Tetragonal AgSbAs2 from first principles

AgSbAs2 was modelled from CuSbAs2 (I-42d) by replacing Cu by Ag.

We optimised the atoms and lattice with plane-wave r2SCAN in our DFT code, keeping the symmetry. For comparison we relaxed it with PBEsol (our DFT code) and the machine-learned potential MACE-MPA-0.

Computing times, on virtual CPUs of a shared AMD EPYC server
Method | k-points | One run
r2SCAN (our DFT code) | 9×9×9 | 4.3 min on 1 CPU
PBEsol (our DFT code) | 9×9×9 | 2.1 min on 1 CPU
r2SCAN+D3(BJ) (VASP) | 9×9×9 | not given
HSE06 (our DFT code) | 9×9×9 | 1.7 min on 16 CPUs
HISS (our DFT code) | 9×9×9 | 94 s on 16 CPUs
MACE-MPA-0 | n/a | under 1 s on 1 CPU
One run is the wall time to compute the 8-atom cell from scratch, at fixed geometry with those k-points, plus any analysis of its bands, orbitals and charges, which differs between methods.

data_AgSbAs2
_symmetry_space_group_name_H-M 'I-42d'
_symmetry_Int_Tables_number 122
_cell_length_a 6.08
_cell_length_b 6.08
_cell_length_c 11.841
_cell_angle_alpha 90
_cell_angle_beta 90
_cell_angle_gamma 90
loop_
_atom_site_label
_atom_site_fract_x
_atom_site_fract_y
_atom_site_fract_z
Ag1 0 0 0
As1 0.25 0.259 0.375
Sb1 0 0 0.5

Ag has 4 As at 2.58 Å; Sb has 4 As at 2.64 Å.

Formation energy (eV/atom): r2SCAN gives 0.135, PBEsol gives 0.198, MACE-MPA-0 gives 0.110
Volume per atom (Å³): r2SCAN gives 27.36, PBEsol gives 26.80, MACE-MPA-0 gives 27.90
Bulk modulus (GPa): PBEsol gives 59, MACE-MPA-0 gives 53
Shear modulus (GPa): PBEsol gives 17, MACE-MPA-0 gives 11
Debye temperature from elasticity (K): PBEsol gives 192, MACE-MPA-0 gives 155
Highest TO phonon at Γ (cm⁻¹): r2SCAN gives 208, PBEsol gives 206, MACE-MPA-0 gives 200

It has no band gap in r2SCAN.

At 0 K, r2SCAN finds no imaginary vibration at the zone centre. In r2SCAN it is unstable against its elements.